Relaxed structures: GaN

In GaN, a fraction x of the N atoms was replaced by P. Every composition used one cell of 12 atoms with 6 of these sites, and the atoms and the lattice relaxed.

Ga3P2N (Cmc21), relaxed in PBEsol:
{"group": "Cmc2_1", "cell": {"a": 10.863, "b": 6.236, "c": 5.908}, "sites": [["Ga", "4a", 0, 0.1316, 0.5398], ["Ga", "8b", 0.1464, 0.3064, 0.9792], ["N", "4a", 0, 0.1474, 0.8779], ["P", "8b", 0.1606, 0.3311, 0.3745]]}
